Relaxed structures: In5AlN6

One point defect at a time was put into In5AlN6: In vacancy (site 1 of 5); In vacancy (site 2 of 5); Al-on-In antisite (site 2 of 5). The perfect cell has 36 atoms. Its lattice was held, and the atoms relaxed.

A neutral In vacancy (site 1 of 5) in In5AlN6 (P3m1), 36-atom cell, spin-polarized, relaxed in r2SCAN (VASP):
{"group": "P31m", "cell": {"a": 6.015, "c": 16.951}, "sites": [["Al", "1a", 0, 0, 0.5024], ["Al", "2b", "1/3", "2/3", 0.5038], ["In", "1a", 0, 0, 0.8269], ["In", "2b", "1/3", "2/3", 0.1775], ["In", "2b", "1/3", "2/3", 0.8268], ["In", "3c", 0, 0.6666, 0.3454], ["In", "3c", 0, 0.6673, 0.6559], ["In", "3c", 0, 0.6679, 0.998], ["N", "1a", 0, 0, 0.3111], ["N", "1a", 0, 0, 0.6125], ["N", "1a", 0, 0, 0.9546], ["N", "2b", "1/3", "2/3", 0.3024], ["N", "2b", "1/3", "2/3", 0.6136], ["N", "2b", "1/3", "2/3", 0.9541], ["N", "3c", 0, 0.6338, 0.1234], ["N", "3c", 0, 0.6641, 0.4752], ["N", "3c", 0, 0.6669, 0.7835]]}

A neutral In vacancy (site 2 of 5) in In5AlN6 (P3m1), 36-atom cell, spin-polarized, relaxed in r2SCAN (VASP):
{"group": "P31m", "cell": {"a": 6.015, "c": 16.951}, "sites": [["Al", "3c", 0, 0.333, 0.5025], ["In", "1a", 0, 0, 0.3438], ["In", "1a", 0, 0, 0.655], ["In", "2b", "1/3", "2/3", 0.0066], ["In", "2b", "1/3", "2/3", 0.3448], ["In", "2b", "1/3", "2/3", 0.6549], ["In", "3c", 0, 0.3309, 0.1732], ["In", "3c", 0, 0.3322, 0.826], ["N", "1a", 0, 0, 0.1356], ["N", "1a", 0, 0, 0.4736], ["N", "1a", 0, 0, 0.783], ["N", "2b", "1/3", "2/3", 0.1312], ["N", "2b", "1/3", "2/3", 0.4742], ["N", "2b", "1/3", "2/3", 0.7822], ["N", "3c", 0, 0.333, 0.6124], ["N", "3c", 0, 0.3345, 0.3013], ["N", "3c", 0, 0.3682, 0.9515]]}

A neutral In vacancy (site 2 of 5) in In5AlN6 (P3m1), 36-atom cell, spin-polarized, relaxed in PBE (VASP):
{"group": "P31m", "cell": {"a": 6.069, "c": 17.111}, "sites": [["Al", "3c", 0, 0.3327, 0.5024], ["In", "1a", 0, 0, 0.3431], ["In", "1a", 0, 0, 0.6556], ["In", "2b", "1/3", "2/3", 0.0034], ["In", "2b", "1/3", "2/3", 0.3452], ["In", "2b", "1/3", "2/3", 0.6554], ["In", "3c", 0, 0.3321, 0.8271], ["In", "3c", 0, 0.3371, 0.1729], ["N", "1a", 0, 0, 0.1436], ["N", "1a", 0, 0, 0.473], ["N", "1a", 0, 0, 0.7829], ["N", "2b", "1/3", "2/3", 0.1292], ["N", "2b", "1/3", "2/3", 0.474], ["N", "2b", "1/3", "2/3", 0.7823], ["N", "3c", 0, 0.333, 0.6121], ["N", "3c", 0, 0.3354, 0.301], ["N", "3c", 0, 0.3619, 0.9519]]}

A neutral Al-on-In antisite (site 2 of 5) in In5AlN6 (P3m1), 36-atom cell, relaxed in r2SCAN (VASP):
{"group": "P31m", "cell": {"a": 6.015, "c": 16.951}, "sites": [["Al", "1a", 0, 0, 0.0003], ["Al", "3c", 0, 0.3355, 0.5032], ["In", "1a", 0, 0, 0.3442], ["In", "1a", 0, 0, 0.656], ["In", "2b", "1/3", "2/3", 0.3411], ["In", "2b", "1/3", "2/3", 0.6601], ["In", "2b", "1/3", "2/3", 0], ["In", "3c", 0, 0.3268, 0.1679], ["In", "3c", 0, 0.3274, 0.8328], ["N", "1a", 0, 0, 0.1139], ["N", "1a", 0, 0, 0.4741], ["N", "1a", 0, 0, 0.7835], ["N", "2b", "1/3", "2/3", 0.1272], ["N", "2b", "1/3", "2/3", 0.4721], ["N", "2b", "1/3", "2/3", 0.7893], ["N", "3c", 0, 0.3019, 0.962], ["N", "3c", 0, 0.3305, 0.2965], ["N", "3c", 0, 0.336, 0.6138]]}

A neutral Al-on-In antisite (site 2 of 5) in In5AlN6 (P3m1), 36-atom cell, relaxed in PBE (VASP):
{"group": "P31m", "cell": {"a": 6.069, "c": 17.111}, "sites": [["Al", "1a", 0, 0, 0.0003], ["Al", "3c", 0, 0.3354, 0.503], ["In", "1a", 0, 0, 0.3442], ["In", "1a", 0, 0, 0.6561], ["In", "2b", "1/3", "2/3", 0.0001], ["In", "2b", "1/3", "2/3", 0.3413], ["In", "2b", "1/3", "2/3", 0.6599], ["In", "3c", 0, 0.3269, 0.168], ["In", "3c", 0, 0.3275, 0.8328], ["N", "1a", 0, 0, 0.114], ["N", "1a", 0, 0, 0.4741], ["N", "1a", 0, 0, 0.7835], ["N", "2b", "1/3", "2/3", 0.1273], ["N", "2b", "1/3", "2/3", 0.4722], ["N", "2b", "1/3", "2/3", 0.7891], ["N", "3c", 0, 0.3017, 0.9619], ["N", "3c", 0, 0.3306, 0.2966], ["N", "3c", 0, 0.3358, 0.6137]]}
